Relaxed structures: Mg2Pd2Al

In Mg2Pd2Al, a fraction x of the Pd atoms was replaced by Au. Every composition used one cell of 10 atoms with 4 of these sites, and the atoms and the lattice relaxed.

Mg2Pd2Al (C2/m), relaxed in r2SCAN (our DFT code):
{"group": "C2/m", "cell": {"a": 8.751, "b": 5.545, "c": 4.014, "beta": 117.18}, "sites": [["Al", "2c", 0, 0, 0.5], ["Mg", "4i", 0.1945, 0.5, 0.6937], ["Pd", "4g", 0, 0.2571, 0]]}

Mg2Pd2Al (C2/m), relaxed in PBEsol (our DFT code):
{"group": "C2/m", "cell": {"a": 8.743, "b": 5.515, "c": 4.009, "beta": 117.27}, "sites": [["Al", "2c", 0, 0, 0.5], ["Mg", "4i", 0.1945, 0.5, 0.6939], ["Pd", "4g", 0, 0.2576, 0]]}

Mg2Pd2Al (C2/m), relaxed in OFR2 (VASP):
{"group": "C2/m", "cell": {"a": 8.7, "b": 5.507, "c": 4.01, "beta": 117.42}, "sites": [["Al", "2c", 0, 0, 0.5], ["Mg", "4i", 0.194, 0.5, 0.6943], ["Pd", "4g", 0, 0.2576, 0]]}

Mg2Pd2Al (C2/m), relaxed in HSE06 (our DFT code):
{"group": "C2/m", "cell": {"a": 8.755, "b": 5.574, "c": 4.012, "beta": 117.13}, "sites": [["Al", "2c", 0, 0, 0.5], ["Mg", "4i", 0.1938, 0.5, 0.6932], ["Pd", "4g", 0, 0.2558, 0]]}

Mg4Pd3AuAl2 (C2), relaxed in PBEsol (our DFT code):
{"group": "C2", "cell": {"a": 8.862, "b": 5.486, "c": 8.159, "beta": 117.82}, "sites": [["Al", "4c", 0.0054, 0.0051, 0.7483], ["Au", "2a", 0, 0.7351, 0], ["Mg", "4c", 0.1912, 0.5017, 0.8399], ["Mg", "4c", 0.1954, 0.4979, 0.3547], ["Pd", "2a", 0, 0.2493, 0], ["Pd", "2b", 0, 0.2603, 0.5], ["Pd", "2b", 0, 0.746, 0.5]]}

Mg2PdAuAl (C2/c), relaxed in PBEsol (our DFT code):
{"group": "C2/c", "cell": {"a": 8.89, "b": 5.453, "c": 8.334, "beta": 117.79}, "sites": [["Al", "4a", 0, 0, 0], ["Au", "4e", 0, 0.2675, 0.25], ["Mg", "8f", 0.1921, 0.4962, 0.0958], ["Pd", "4e", 0, 0.2456, 0.75]]}

Mg2PdAuAl (C2/c), relaxed in OFR2 (VASP):
{"group": "C2/c", "cell": {"a": 8.852, "b": 5.443, "c": 8.326, "beta": 118.0}, "sites": [["Al", "4a", 0, 0, 0], ["Au", "4e", 0, 0.2676, 0.25], ["Mg", "8f", 0.1914, 0.4957, 0.0953], ["Pd", "4e", 0, 0.2456, 0.75]]}

Mg2PdAuAl (C2/c), relaxed in HSE06 (our DFT code):
{"group": "C2/c", "cell": {"a": 8.927, "b": 5.489, "c": 8.366, "beta": 117.68}, "sites": [["Al", "4a", 0, 0, 0], ["Au", "4e", 0, 0.2667, 0.25], ["Mg", "8f", 0.1912, 0.4961, 0.0951], ["Pd", "4e", 0, 0.2439, 0.75]]}

Mg4PdAu3Al2 (C2), relaxed in PBEsol (our DFT code) (doubtful: the k-mesh, or the interpolation on it, may be too coarse):
{"group": "C2", "cell": {"a": 8.892, "b": 5.474, "c": 8.457, "beta": 117.82}, "sites": [["Al", "4c", 0.0034, 0.0053, 0.7474], ["Au", "2a", 0, 0.2596, 0], ["Au", "2a", 0, 0.7464, 0], ["Au", "2b", 0, 0.7362, 0.5], ["Mg", "4c", 0.1884, 0.4974, 0.8375], ["Mg", "4c", 0.1934, 0.5016, 0.3522], ["Pd", "2b", 0, 0.2493, 0.5]]}

Mg2Au2Al (C2/m), relaxed in r2SCAN (our DFT code) (doubtful: the k-mesh, or the interpolation on it, may be too coarse):
{"group": "C2/m", "cell": {"a": 8.962, "b": 5.586, "c": 4.233, "beta": 117.86}, "sites": [["Al", "2c", 0, 0, 0.5], ["Au", "4g", 0, 0.2579, 0], ["Mg", "4i", 0.1907, 0.5, 0.6891]]}

Mg2Au2Al (C2/m), relaxed in PBEsol (our DFT code) (doubtful: the k-mesh, or the interpolation on it, may be too coarse):
{"group": "C2/m", "cell": {"a": 8.94, "b": 5.564, "c": 4.228, "beta": 117.93}, "sites": [["Al", "2c", 0, 0, 0.5], ["Au", "4g", 0, 0.2582, 0], ["Mg", "4i", 0.1911, 0.5, 0.6897]]}

Mg2Au2Al (C2/m), relaxed in OFR2 (VASP):
{"group": "C2/m", "cell": {"a": 8.889, "b": 5.55, "c": 4.221, "beta": 117.99}, "sites": [["Al", "2c", 0, 0, 0.5], ["Au", "4g", 0, 0.2582, 0], ["Mg", "4i", 0.1903, 0.5, 0.6888]]}

Mg2Au2Al (C2/m), relaxed in HSE06 (our DFT code):
{"group": "C2/m", "cell": {"a": 8.975, "b": 5.59, "c": 4.26, "beta": 117.88}, "sites": [["Al", "2c", 0, 0, 0.5], ["Au", "4g", 0, 0.2571, 0], ["Mg", "4i", 0.1897, 0.5, 0.6878]]}
